Relaxed structures: Na2S

In Na2S, a fraction x of the S atoms was replaced by Se. Every composition used one cell of 12 atoms with 4 of these sites, and the atoms and the lattice relaxed.

Na2S (Fm-3m), relaxed in WC (SIESTA):
{"group": "Fm-3m", "cell": {"a": 6.551}, "sites": [["Na", "8c", 0.25, 0.25, 0.25], ["S", "4a", 0, 0, 0]]}

Na4SeS (P4/mmm), relaxed in LDA (GPAW):
{"group": "P4/mmm", "cell": {"a": 4.605, "c": 6.526}, "sites": [["Na", "4i", 0, 0.5, 0.2572], ["S", "1d", 0.5, 0.5, 0.5], ["Se", "1a", 0, 0, 0]]}

Na4SeS (P4/mmm), relaxed in WC (SIESTA):
{"group": "P4/mmm", "cell": {"a": 4.722, "c": 6.689}, "sites": [["Na", "4i", 0, 0.5, 0.2569], ["S", "1d", 0.5, 0.5, 0.5], ["Se", "1a", 0, 0, 0]]}

Na2Se (Fm-3m), relaxed in WC (SIESTA):
{"group": "Fm-3m", "cell": {"a": 6.811}, "sites": [["Na", "8c", 0.25, 0.25, 0.25], ["Se", "4a", 0, 0, 0]]}
